Relaxed structures: GeSi3

One point defect at a time was put into GeSi3: Ge vacancy; Si-on-Ge antisite. The perfect cell has 32 atoms. Its lattice was held, and the atoms relaxed.

GeSi3 (R-3m), relaxed in PBEsol+D3(BJ) (GPAW):
{"group": "R-3m", "cell": {"a": 4.869, "c": 12.712}, "sites": [["Ge", "3b", 0, 0, 0.5], ["Si", "9e", 0, 0.5, 0]]}

A neutral Ge vacancy in GeSi3 (R-3m), 32-atom cell, relaxed in r2SCAN (VASP):
{"group": "R-3m", "cell": {"a": 9.787, "c": 25.545}, "sites": [["Ge", "3a", 0, 0, 0], ["Ge", "9d", 0, 0.5, 0.5], ["Ge", "9e", 0, 0.5, 0], ["Si", "18h", 0.0807, 0.1613, 0.4129], ["Si", "18h", 0.0834, 0.1669, 0.9169], ["Si", "36i", 0.0007, 0.2515, 0.2494]]}

A neutral Ge vacancy in GeSi3 (R-3m), 32-atom cell, relaxed in PBEsol (Quantum ESPRESSO):
{"group": "R-3m", "cell": {"a": 9.808, "c": 25.612}, "sites": [["Ge", "3b", 0, 0, 0.5], ["Ge", "9d", 0, 0.5, 0.5], ["Ge", "9e", 0, 0.5, 0], ["Si", "18h", 0.0808, 0.1616, 0.9134], ["Si", "18h", 0.0834, 0.1668, 0.4168], ["Si", "36i", 0.0006, 0.2514, 0.7495]]}

A neutral Ge vacancy in GeSi3 (R-3m), 32-atom cell, relaxed in LDA (CP2K):
{"group": "R-3m", "cell": {"a": 9.714, "c": 25.363}, "sites": [["Ge", "3b", 0, 0, 0.5], ["Ge", "9d", 0, 0.5, 0.5], ["Ge", "9e", 0, 0.5, 0], ["Si", "18h", 0.0808, 0.1616, 0.9142], ["Si", "18h", 0.0834, 0.1667, 0.4168], ["Si", "36i", 0.0005, 0.2517, 0.7496]]}

A neutral Si-on-Ge antisite in GeSi3 (R-3m), 32-atom cell, relaxed in r2SCAN (VASP):
{"group": "R-3m", "cell": {"a": 9.787, "c": 25.545}, "sites": [["Ge", "3a", 0, 0, 0], ["Ge", "9d", 0, 0.5, 0.5], ["Ge", "9e", 0, 0.5, 0], ["Si", "3b", 0, 0, 0.5], ["Si", "18h", 0.0832, 0.1663, 0.9166], ["Si", "18h", 0.0837, 0.1673, 0.4206], ["Si", "36i", 0.0003, 0.2513, 0.7494]]}

A neutral Si-on-Ge antisite in GeSi3 (R-3m), 32-atom cell, relaxed in PBEsol (Quantum ESPRESSO):
{"group": "R-3m", "cell": {"a": 9.808, "c": 25.612}, "sites": [["Ge", "3b", 0, 0, 0.5], ["Ge", "9d", 0, 0.5, 0.5], ["Ge", "9e", 0, 0.5, 0], ["Si", "3a", 0, 0, 0], ["Si", "18h", 0.0832, 0.1664, 0.4166], ["Si", "18h", 0.0837, 0.1674, 0.9205], ["Si", "36i", 0.0003, 0.2512, 0.2495]]}

A neutral Si-on-Ge antisite in GeSi3 (R-3m), 32-atom cell, relaxed in PBEsol+D3(BJ) (GPAW):
{"group": "R-3m", "cell": {"a": 9.739, "c": 25.423}, "sites": [["Ge", "3a", 0, 0, 0], ["Ge", "9d", 0, 0.5, 0.5], ["Ge", "9e", 0, 0.5, 0], ["Si", "3b", 0, 0, 0.5], ["Si", "18h", 0.0832, 0.1664, 0.9166], ["Si", "18h", 0.0837, 0.1673, 0.4204], ["Si", "36i", 0.0003, 0.2511, 0.7495]]}

A neutral Si-on-Ge antisite in GeSi3 (R-3m), 32-atom cell, relaxed in LDA (CP2K):
{"group": "R-3m", "cell": {"a": 9.714, "c": 25.363}, "sites": [["Ge", "3b", 0, 0, 0.5], ["Ge", "9d", 0, 0.5, 0.5], ["Ge", "9e", 0, 0.5, 0], ["Si", "3a", 0, 0, 0], ["Si", "18h", 0.0832, 0.1664, 0.4166], ["Si", "18h", 0.0838, 0.1675, 0.9206], ["Si", "36i", 0.0004, 0.2512, 0.2494]]}
